Relaxed structures: La4Ge2SSe

The Ge and Se atoms of La4Ge2SSe were arranged in different patterns on the sites that they share. All patterns used one cell of 16 atoms with 6 of these sites, and the atoms and the lattice relaxed.

La4Ge2SSe (P2/m), relaxed in r2SCAN:
{"group": "P2/m", "cell": {"a": 7.548, "b": 4.366, "c": 7.57, "beta": 109.51}, "sites": [["Ge", "1a", 0, 0, 0], ["Ge", "1f", 0, 0.5, 0.5], ["La", "2m", 0.2425, 0, 0.7441], ["La", "2n", 0.2451, 0.5, 0.2519], ["S", "1g", 0.5, 0, 0.5], ["Se", "1e", 0.5, 0.5, 0]]}

La4Ge2SSe (P2/m), relaxed in PBEsol:
{"group": "P2/m", "cell": {"a": 7.401, "b": 4.298, "c": 7.453, "beta": 109.58}, "sites": [["Ge", "1a", 0, 0, 0], ["Ge", "1f", 0, 0.5, 0.5], ["La", "2m", 0.2474, 0, 0.7452], ["La", "2n", 0.2504, 0.5, 0.2541], ["S", "1g", 0.5, 0, 0.5], ["Se", "1e", 0.5, 0.5, 0]]}

La4Ge2SSe (Cmmm), relaxed in PBEsol:
{"group": "Cmmm", "cell": {"a": 8.549, "b": 12.091, "c": 4.27}, "sites": [["Ge", "4f", 0.25, 0.25, 0.5], ["La", "4h", 0.2438, 0.5, 0.5], ["La", "4i", 0, 0.2524, 0], ["S", "2b", 0, 0.5, 0], ["Se", "2a", 0, 0, 0]]}

La4Ge2SSe (Imma), Imma order with 62% unlike pairs, relaxed in PBEsol:
{"group": "Imma", "cell": {"a": 8.58, "b": 12.103, "c": 8.543}, "sites": [["Ge", "4a", 0, 0, 0], ["Ge", "4d", 0.25, 0.25, 0.75], ["La", "4e", 0, 0.25, 0.0045], ["La", "4e", 0, 0.25, 0.5007], ["La", "8g", 0.25, 0.0015, 0.25], ["S", "4c", 0.25, 0.25, 0.25], ["Se", "4b", 0, 0, 0.5]]}

La4Ge2SSe (Imma), Imma order with 46% unlike pairs, relaxed in r2SCAN:
{"group": "Imma", "cell": {"a": 8.726, "b": 8.73, "c": 12.344}, "sites": [["Ge", "4a", 0, 0, 0], ["Ge", "4c", 0.25, 0.25, 0.25], ["La", "8h", 0, 0.0067, 0.2492], ["La", "8i", 0.2484, 0.25, 0.0034], ["S", "4b", 0, 0, 0.5], ["Se", "4d", 0.25, 0.25, 0.75]]}

La4Ge2SSe (Imma), Imma order with 46% unlike pairs, relaxed in PBEsol:
{"group": "Imma", "cell": {"a": 8.578, "b": 8.582, "c": 12.135}, "sites": [["Ge", "4b", 0, 0, 0.5], ["Ge", "4d", 0.25, 0.25, 0.75], ["La", "8h", 0, 0.0023, 0.2518], ["La", "8i", 0.2465, 0.25, 0.4988], ["S", "4c", 0.25, 0.25, 0.25], ["Se", "4a", 0, 0, 0]]}
